Relaxed structures: TaW

Films of TaW with (100) faces were cut to different thicknesses. Each has the bulk's composition, and bare surfaces. The in-plane lattice was held at the bulk's, and all atoms relaxed.

The (100) surface of TaW (Cmmm), 4.8 Å film, relaxed in r2SCAN (VASP):
6
Lattice="4.5262 0 0 0 4.6121 0 0 0 16.2015" pbc="T T F"
Ta 0 2.306 6.671
W 2.263 0 6.789
Ta 0 0 8.101
W 2.263 2.306 8.101
W 2.263 0 9.413
Ta 0 2.306 9.53

The (100) surface of TaW (Cmmm), 6.4 Å film, relaxed in r2SCAN (VASP):
8
Lattice="4.5262 0 0 0 4.6121 0 0 0 17.8022" pbc="T T F"
Ta 0 2.306 6.569
W 2.263 0 6.721
W 2.263 2.306 7.995
Ta 0 0 8.071
Ta 0 2.306 9.731
W 2.263 0 9.807
W 2.263 2.306 11.081
Ta 0 0 11.233

The (100) surface of TaW (Cmmm), 8.0 Å film, relaxed in r2SCAN (VASP):
10
Lattice="4.5262 0 0 0 4.6121 0 0 0 19.4029" pbc="T T F"
Ta 0 2.306 6.568
W 2.263 0 6.752
Ta 0 0 8.063
W 2.263 2.306 8.055
W 2.263 0 9.701
Ta 0 2.306 9.701
Ta 0 0 11.34
W 2.263 2.306 11.348
W 2.263 0 12.651
Ta 0 2.306 12.835

The (100) surface of TaW (Cmmm), 9.6 Å film, relaxed in r2SCAN (VASP):
12
Lattice="4.5262 0 0 0 4.6121 0 0 0 21.0037" pbc="T T F"
Ta 0 2.306 6.535
W 2.263 0 6.718
W 2.263 2.306 8.035
Ta 0 0 8.076
W 2.263 0 9.697
Ta 0 2.306 9.66
Ta 0 0 11.344
W 2.263 2.306 11.307
Ta 0 2.306 12.928
W 2.263 0 12.969
W 2.263 2.306 14.286
Ta 0 0 14.468
